Relaxed structures: Al6Ge5

In Al6Ge5, one Ge atom in 30 (6-fold site) was replaced by Si or P. All runs used one cell of 66 atoms, in which the atoms and the lattice relaxed.

Si substituting for Ge (6-fold site) in Al6Ge5 (R-3c), 1 in 30, relaxed in r2SCAN:
{"group": "C2", "cell": {"a": 19.829, "b": 11.452, "c": 11.673, "beta": 90.03}, "sites": [["Al", "4c", 0.0377, 0.8686, 0.1577], ["Al", "4c", 0.0384, 0.4658, 0.6591], ["Al", "4c", 0.0468, 0.2093, 0.3255], ["Al", "4c", 0.047, 0.1227, 0.8277], ["Al", "4c", 0.0812, 0.5091, 0.1589], ["Al", "4c", 0.0813, 0.8242, 0.6588], ["Al", "4c", 0.0855, 0.3248, 0.0077], ["Al", "4c", 0.0856, 0.0089, 0.5075], ["Al", "4c", 0.1194, 0.7098, 0.3405], ["Al", "4c", 0.1196, 0.6237, 0.841], ["Al", "4c", 0.1272, 0.9666, 0.0067], ["Al", "4c", 0.1284, 0.3673, 0.5075], ["Al", "4c", 0.2048, 0.9659, 0.3254], ["Al", "4c", 0.2051, 0.3672, 0.826], ["Al", "4c", 0.2138, 0.6238, 0.4922], ["Al", "4c", 0.2141, 0.7095, 0.9924], ["Al", "4c", 0.2477, 0.3245, 0.3259], ["Al", "4c", 0.2478, 0.0089, 0.8256], ["Ge", "2b", 0, 0.3166, 0.5], ["Ge", "4c", 0, 0.6664, 0.3941], ["Ge", "4c", 0.0001, 0.6669, 0.8941], ["Ge", "4c", 0.0081, 0.9916, 0.3333], ["Ge", "4c", 0.0083, 0.3414, 0.8335], ["Ge", "4c", 0.1584, 0.4919, 0.3332], ["Ge", "4c", 0.1584, 0.8415, 0.8334], ["Ge", "4c", 0.1662, 0.8172, 0.1661], ["Ge", "4c", 0.1663, 0.1667, 0.0609], ["Ge", "4c", 0.1664, 0.1666, 0.7729], ["Ge", "4c", 0.1664, 0.1667, 0.2728], ["Ge", "4c", 0.1667, 0.1667, 0.561], ["Ge", "4c", 0.1668, 0.5165, 0.6667], ["Ge", "4c", 0.175, 0.4918, 0], ["Ge", "4c", 0.175, 0.8416, 0.4998], ["Si", "2a", 0, 0.0156, 0]]}

Si substituting for Ge (6-fold site) in Al6Ge5 (R-3c), 1 in 30, relaxed in PBEsol:
{"group": "C2", "cell": {"a": 19.766, "b": 11.411, "c": 11.645, "beta": 90.01}, "sites": [["Al", "4c", 0.0369, 0.5356, 0.6579], ["Al", "4c", 0.0379, 0.1319, 0.1592], ["Al", "4c", 0.0468, 0.8771, 0.8258], ["Al", "4c", 0.0468, 0.7885, 0.3277], ["Al", "4c", 0.0818, 0.1763, 0.659], ["Al", "4c", 0.0819, 0.4902, 0.1588], ["Al", "4c", 0.085, 0.991, 0.5075], ["Al", "4c", 0.0851, 0.676, 0.0073], ["Al", "4c", 0.1194, 0.3777, 0.8403], ["Al", "4c", 0.1196, 0.2891, 0.3409], ["Al", "4c", 0.1277, 0.6326, 0.5065], ["Al", "4c", 0.129, 0.0346, 0.0073], ["Al", "4c", 0.2042, 0.632, 0.8254], ["Al", "4c", 0.2046, 0.0344, 0.3261], ["Al", "4c", 0.2139, 0.2893, 0.9923], ["Al", "4c", 0.2141, 0.3773, 0.4926], ["Al", "4c", 0.2483, 0.6762, 0.3258], ["Al", "4c", 0.2483, 0.9907, 0.826], ["Ge", "2a", 0, 0.9823, 0], ["Ge", "4c", 0, 0.3331, 0.8936], ["Ge", "4c", 0.0001, 0.3333, 0.3936], ["Ge", "4c", 0.0086, 0.6576, 0.8334], ["Ge", "4c", 0.0088, 0.0087, 0.3335], ["Ge", "4c", 0.1578, 0.5086, 0.3334], ["Ge", "4c", 0.1579, 0.1581, 0.8332], ["Ge", "4c", 0.1662, 0.4829, 0.666], ["Ge", "4c", 0.1663, 0.8333, 0.2734], ["Ge", "4c", 0.1663, 0.8333, 0.5605], ["Ge", "4c", 0.1664, 0.8334, 0.7734], ["Ge", "4c", 0.1666, 0.8334, 0.0605], ["Ge", "4c", 0.1669, 0.1843, 0.1667], ["Ge", "4c", 0.1756, 0.5088, 0.9998], ["Ge", "4c", 0.1757, 0.1578, 0.5001], ["Si", "2b", 0, 0.6832, 0.5]]}

Si substituting for Ge (6-fold site) in Al6Ge5 (R-3c), 1 in 30, relaxed in r2SCAN+rVV10:
{"group": "C2", "cell": {"a": 19.772, "b": 11.418, "c": 11.65, "beta": 90.06}, "sites": [["Al", "4c", 0.0376, 0.8687, 0.1577], ["Al", "4c", 0.0383, 0.4657, 0.6591], ["Al", "4c", 0.0468, 0.2095, 0.3255], ["Al", "4c", 0.047, 0.1225, 0.8276], ["Al", "4c", 0.0813, 0.5092, 0.1589], ["Al", "4c", 0.0814, 0.824, 0.6587], ["Al", "4c", 0.0854, 0.3246, 0.0078], ["Al", "4c", 0.0855, 0.009, 0.5076], ["Al", "4c", 0.1194, 0.71, 0.3406], ["Al", "4c", 0.1195, 0.6235, 0.841], ["Al", "4c", 0.1273, 0.9665, 0.0067], ["Al", "4c", 0.1285, 0.3674, 0.5076], ["Al", "4c", 0.2047, 0.9658, 0.3253], ["Al", "4c", 0.205, 0.3673, 0.8259], ["Al", "4c", 0.2138, 0.6235, 0.4922], ["Al", "4c", 0.2141, 0.7097, 0.9924], ["Al", "4c", 0.2479, 0.3243, 0.3258], ["Al", "4c", 0.2479, 0.009, 0.8256], ["Ge", "2b", 0, 0.3163, 0.5], ["Ge", "4c", 0, 0.6665, 0.3942], ["Ge", "4c", 0.0001, 0.6669, 0.8942], ["Ge", "4c", 0.0082, 0.9914, 0.3333], ["Ge", "4c", 0.0084, 0.3416, 0.8335], ["Ge", "4c", 0.1583, 0.4917, 0.3332], ["Ge", "4c", 0.1583, 0.8417, "5/6"], ["Ge", "4c", 0.1662, 0.8169, 0.1661], ["Ge", "4c", 0.1663, 0.1667, 0.061], ["Ge", "4c", 0.1664, 0.1666, 0.7728], ["Ge", "4c", 0.1664, 0.1667, 0.2727], ["Ge", "4c", 0.1667, 0.1667, 0.5611], ["Ge", "4c", 0.1668, 0.5168, 0.6667], ["Ge", "4c", 0.1751, 0.4916, 0], ["Ge", "4c", 0.1751, 0.8417, 0.4998], ["Si", "2a", 0, 0.0159, 0]]}

P substituting for Ge (6-fold site) in Al6Ge5 (R-3c), 1 in 30, relaxed in r2SCAN:
{"group": "C2", "cell": {"a": 19.821, "b": 11.439, "c": 11.661, "beta": 90.11}, "sites": [["Al", "4c", 0.0374, 0.5335, 0.6588], ["Al", "4c", 0.0384, 0.1309, 0.16], ["Al", "4c", 0.0467, 0.8757, 0.8255], ["Al", "4c", 0.0476, 0.7879, 0.3285], ["Al", "4c", 0.0807, 0.1759, 0.6592], ["Al", "4c", 0.082, 0.49, 0.1576], ["Al", "4c", 0.0858, 0.9933, 0.5076], ["Al", "4c", 0.086, 0.6756, 0.0066], ["Al", "4c", 0.1193, 0.377, 0.8409], ["Al", "4c", 0.1202, 0.2906, 0.3412], ["Al", "4c", 0.1282, 0.0345, 0.0084], ["Al", "4c", 0.129, 0.6348, 0.505], ["Al", "4c", 0.205, 0.0352, 0.3265], ["Al", "4c", 0.2052, 0.6327, 0.8251], ["Al", "4c", 0.214, 0.2903, 0.9922], ["Al", "4c", 0.2147, 0.3766, 0.4922], ["Al", "4c", 0.2474, 0.9911, 0.8271], ["Al", "4c", 0.2485, 0.6752, 0.324], ["Ge", "2a", 0, 0.9824, 0], ["Ge", "4c", 0.0002, 0.3322, 0.1058], ["Ge", "4c", 0.0009, 0.3332, 0.3947], ["Ge", "4c", 0.0073, 0.658, 0.8321], ["Ge", "4c", 0.0084, 0.0065, 0.3345], ["Ge", "4c", 0.1577, 0.1587, 0.8336], ["Ge", "4c", 0.1584, 0.5086, 0.333], ["Ge", "4c", 0.1657, 0.8348, 0.562], ["Ge", "4c", 0.1659, 0.4847, 0.665], ["Ge", "4c", 0.1662, 0.8332, 0.7731], ["Ge", "4c", 0.1666, 0.1841, 0.1669], ["Ge", "4c", 0.1667, 0.8337, 0.0614], ["Ge", "4c", 0.1671, 0.8338, 0.2728], ["Ge", "4c", 0.1754, 0.5087, 0.999], ["Ge", "4c", 0.1755, 0.159, 0.5006], ["P", "2b", 0, 0.6773, 0.5]]}

P substituting for Ge (6-fold site) in Al6Ge5 (R-3c), 1 in 30, relaxed in PBEsol:
{"group": "C2", "cell": {"a": 19.742, "b": 11.406, "c": 11.637, "beta": 90.02}, "sites": [["Al", "4c", 0.0368, 0.8661, 0.16], ["Al", "4c", 0.0379, 0.4642, 0.6599], ["Al", "4c", 0.046, 0.1204, 0.8308], ["Al", "4c", 0.0467, 0.2103, 0.3258], ["Al", "4c", 0.0817, 0.5102, 0.1591], ["Al", "4c", 0.0825, 0.8228, 0.6576], ["Al", "4c", 0.0855, 0.3271, 0.0071], ["Al", "4c", 0.0855, 0.0091, 0.506], ["Al", "4c", 0.1194, 0.7113, 0.3415], ["Al", "4c", 0.1204, 0.6229, 0.8412], ["Al", "4c", 0.129, 0.3681, 0.5081], ["Al", "4c", 0.1297, 0.9674, 0.0068], ["Al", "4c", 0.204, 0.3685, 0.8261], ["Al", "4c", 0.2047, 0.9654, 0.325], ["Al", "4c", 0.2145, 0.6225, 0.4919], ["Al", "4c", 0.2151, 0.7113, 0.992], ["Al", "4c", 0.2482, 0.324, 0.3261], ["Al", "4c", 0.2483, 0.0098, 0.8243], ["Ge", "2b", 0, 0.3153, 0.5], ["Ge", "4c", 0.0002, 0.6658, 0.6063], ["Ge", "4c", 0.001, 0.6658, 0.8942], ["Ge", "4c", 0.0078, 0.9911, 0.3323], ["Ge", "4c", 0.0087, 0.341, 0.8345], ["Ge", "4c", 0.1573, 0.8428, 0.8336], ["Ge", "4c", 0.1574, 0.4915, 0.3334], ["Ge", "4c", 0.1653, 0.1685, 0.062], ["Ge", "4c", 0.1656, 0.1668, 0.7743], ["Ge", "4c", 0.1661, 0.1668, 0.5616], ["Ge", "4c", 0.1662, 0.8162, 0.1655], ["Ge", "4c", 0.1662, 0.1665, 0.2741], ["Ge", "4c", 0.1667, 0.5187, 0.6666], ["Ge", "4c", 0.1763, 0.8425, 0.4993], ["Ge", "4c", 0.1766, 0.4921, 0.0005], ["P", "2a", 0, 0.0095, 0]]}

P substituting for Ge (6-fold site) in Al6Ge5 (R-3c), 1 in 30, relaxed in r2SCAN+rVV10:
{"group": "C2", "cell": {"a": 19.769, "b": 11.41, "c": 11.64, "beta": 90.11}, "sites": [["Al", "4c", 0.0374, 0.5335, 0.659], ["Al", "4c", 0.0383, 0.1308, 0.16], ["Al", "4c", 0.0466, 0.8759, 0.8255], ["Al", "4c", 0.0476, 0.7878, 0.3289], ["Al", "4c", 0.0809, 0.1759, 0.6591], ["Al", "4c", 0.0821, 0.4899, 0.1576], ["Al", "4c", 0.0857, 0.9933, 0.5075], ["Al", "4c", 0.0859, 0.6757, 0.0066], ["Al", "4c", 0.1193, 0.3772, 0.8409], ["Al", "4c", 0.1202, 0.2905, 0.3412], ["Al", "4c", 0.1283, 0.0345, 0.0083], ["Al", "4c", 0.1291, 0.6347, 0.5051], ["Al", "4c", 0.2049, 0.0352, 0.3264], ["Al", "4c", 0.2051, 0.6326, 0.8251], ["Al", "4c", 0.214, 0.2902, 0.9922], ["Al", "4c", 0.2147, 0.3767, 0.4922], ["Al", "4c", 0.2475, 0.9911, 0.8271], ["Al", "4c", 0.2486, 0.6753, 0.324], ["Ge", "2a", 0, 0.9822, 0], ["Ge", "4c", 0.0002, 0.3322, 0.1058], ["Ge", "4c", 0.0009, 0.3332, 0.3947], ["Ge", "4c", 0.0074, 0.658, 0.8321], ["Ge", "4c", 0.0084, 0.0066, 0.3345], ["Ge", "4c", 0.1576, 0.1586, 0.8336], ["Ge", "4c", 0.1584, 0.5087, 0.333], ["Ge", "4c", 0.1656, 0.8348, 0.562], ["Ge", "4c", 0.1659, 0.4845, 0.665], ["Ge", "4c", 0.1662, 0.8332, 0.7731], ["Ge", "4c", 0.1666, 0.1843, 0.1668], ["Ge", "4c", 0.1667, 0.8337, 0.0614], ["Ge", "4c", 0.167, 0.8338, 0.2728], ["Ge", "4c", 0.1754, 0.5088, 0.999], ["Ge", "4c", 0.1756, 0.159, 0.5006], ["P", "2b", 0, 0.6774, 0.5]]}
